Relaxed structures: Sn3Si7

In Sn3Si7, one Sn atom in 12 (site 2 of 3) was replaced by Ga or Bi. All runs used one cell of 40 atoms, in which the atoms and the lattice relaxed.

Sn3Si7 (R3m), relaxed in PBEsol:
{"group": "R3m", "cell": {"a": 4.078, "c": 50.086}, "sites": [["Si", "3a", 0, 0, 0.0491], ["Si", "3a", 0, 0, 0.0958], ["Si", "3a", 0, 0, 0.2513], ["Si", "3a", 0, 0, 0.5], ["Si", "3a", 0, 0, 0.655], ["Si", "3a", 0, 0, 0.7018], ["Si", "3a", 0, 0, 0.8471], ["Sn", "3a", 0, 0, 0.3028], ["Sn", "3a", 0, 0, 0.4481], ["Sn", "3a", 0, 0, 0.899]]}

Ga substituting for Sn (site 2 of 3) in Sn3Si7 (R3m), 1 in 12, relaxed in PBEsol:
40
Lattice="8.109 0 0 -4.0545 7.0032 -0.0025 0 -4.6747 16.7111" pbc="T T T"
Si 4.054 2.334 1.724
Si 0 2.332 1.755
Si -2.029 5.837 1.754
Si 2.029 5.837 1.754
Si 0 -0.002 2.474
Si 4.054 0.002 2.456
Si -2.031 3.498 2.454
Si 2.031 3.498 2.454
Si 0 0.001 4.813
Si 4.055 0.007 4.795
Si -2.033 3.499 4.793
Si 2.033 3.499 4.793
Sn 2.03 1.165 5.801
Sn 6.079 1.165 5.801
Sn 0 4.665 5.773
Sn 4.055 4.662 5.799
Si 4.054 -2.336 8.373
Si 2.046 1.176 8.396
Si 6.063 1.176 8.396
Si 4.054 4.645 8.394
Si 2.023 -1.168 9.068
Si 6.086 -1.168 9.068
Si 0 2.326 9.067
Si 4.055 2.331 9.179
Ga 4.055 2.335 11.6
Sn 2.059 -1.188 11.667
Sn 6.05 -1.188 11.667
Sn 0 2.368 11.665
Si 4.054 0.137 12.538
Si -2.149 3.423 12.536
Si 2.149 3.423 12.536
Si 0 -0.008 12.583
Sn 2.02 -3.51 15.108
Sn 6.089 -3.51 15.108
Sn 4.054 0.005 15.107
Sn 0 -0.004 15.155
Si 0 -2.353 16.129
Si 4.054 -2.342 16.09
Si -2.036 1.164 16.128
Si 2.036 1.164 16.128

Bi substituting for Sn (site 2 of 3) in Sn3Si7 (R3m), 1 in 12, relaxed in PBEsol:
40
Lattice="8.2116 0 0 -4.1058 7.0912 -0.0053 0 -4.74 16.6537" pbc="T T T"
Si 0 2.366 1.784
Si 4.106 2.364 1.8
Si -2.052 5.908 1.781
Si 2.052 5.908 1.781
Si 0 -0.004 2.436
Si 4.106 -0.007 2.446
Si -2.05 3.545 2.444
Si 2.05 3.545 2.444
Si 0 -0.002 4.782
Si 4.106 -0.007 4.79
Si -2.049 3.545 4.788
Si 2.049 3.545 4.788
Sn 2.054 1.177 5.712
Sn 6.158 1.177 5.712
Sn 0 4.723 5.726
Sn 4.106 4.723 5.711
Si 4.106 -2.366 8.328
Si 0 -2.345 8.317
Si -2.034 1.166 8.313
Si 2.034 1.166 8.313
Si 4.106 2.355 8.867
Si 2.053 -1.189 8.968
Si 6.159 -1.189 8.968
Si 0 2.354 8.965
Sn 2.03 -1.176 11.565
Sn 6.182 -1.176 11.565
Sn 0 2.327 11.562
Bi 4.106 2.356 11.597
Si 2.139 -3.507 12.591
Si 6.072 -3.507 12.591
Si 4.106 -0.108 12.589
Si 0 -0.011 12.566
Sn 0 -0.011 15.147
Sn 2.054 -3.556 15.174
Sn 6.157 -3.556 15.174
Sn 4.106 -0.014 15.172
Si 0 -2.371 16.091
Si 4.106 -2.377 16.108
Si -2.048 1.165 16.088
Si 2.048 1.165 16.088
